Tetragonal SrPdAuAsSb from first principles

SrPdAuAsSb was modelled from SrPdCuAsSb (P4/nmm) by replacing Cu by Au.

Method
The geometry is from r2SCAN (our DFT code, 500 eV cutoff) under symmetry constraints. Values from PBEsol (our DFT code), the machine-learned potential MACE-MPA-0 and optB88-vdW (VASP) follow a separate relaxation.

Computing times, on virtual CPUs of a shared AMD EPYC server
Method | k-points | One run
r2SCAN (our DFT code) | 8×8×3 | 81 s on 1 CPU
r2SCAN (VASP) | 8×8×3 | not given
PBEsol (our DFT code) | 8×8×3 | 43 s on 1 CPU
optB88-vdW (VASP) | 8×8×3 | not given
MS-B86bl (VASP) | 8×8×3 | not given
r2SCAN+SOC (our DFT code) | 8×8×3 | 83 s on 2 CPUs
HSE06 (our DFT code) | 8×8×3 | 1.7 min on 8 CPUs
MACE-MPA-0 | n/a | under 1 s on 1 CPU
PBEsol+DMFT (w2dynamics) | 8×8×4 | not given
One run is the wall time to compute the 10-atom cell from scratch, at fixed geometry with those k-points, plus any analysis of its bands, orbitals and charges, which differs between methods. DMFT's k-points and times are for primitive cells, which can have fewer atoms, and one run covers its bands and all the iterations of its loop.

The density of states is a broadened average over interpolated bands, and can be 20% or more from the value at the Fermi level itself.

Structure
The crystal is tetragonal, P4/nmm (No. 129, origin choice 1), with a = 4.677 Å, c = 10.478 Å. Its sites are Au 2c (0, 1/2, 0.3833); As 2b (0, 0, 1/2); Sr 2c (1/2, 0, 0.2568); Pd 2a (0, 0, 0); Sb 2c (0, 1/2, 0.1255).

Properties
Method | Formation energy (eV/atom) | Volume per atom (Å³) | Density of states at E_F (states/eV per atom) | Highest phonon at Γ (cm⁻¹)
r2SCAN | −0.708 | 22.92 | 0.34 | n/a
PBEsol | −0.670 | 22.33 | 0.34 | 184
MACE-MPA-0 | −0.649 | 23.53 | n/a | 161
optB88-vdW | −0.651 | 23.47 | 0.36 | n/a

It has no band gap in r2SCAN. It has none in HSE06 either. Dynamical mean-field theory (PBEsol+DMFT in w2dynamics; U = 5.1 eV and J = 0.7 eV on Pd d; a static U of 2 eV on As p and 2 eV on Sb p) describes the paramagnet at 600 K. Such results depend on U and J, and some true Mott insulators stay metals. The paramagnet is a Fermi liquid. It has a mass enhancement of 1.0 and no large unscreened d moment.

Stability
At 0 K, PBEsol finds a vibration that is very soft or unstable.